Relaxed structures: ScGaN2

In ScGaN2, every Sc atom was replaced by Al, Y or In. Each began in the structure of ScGaN2, and the atoms and the lattice relaxed within its symmetry.

AlGaN2 (R-3m), held on the lattice of ScGaN2, relaxed in PBE (VASP):
{"group": "R-3m", "cell": {"a": 3.142, "c": 14.949}, "sites": [["Al", "3b", 0, 0, 0.5], ["Ga", "3a", 0, 0, 0], ["N", "6c", 0, 0, 0.2459]]}
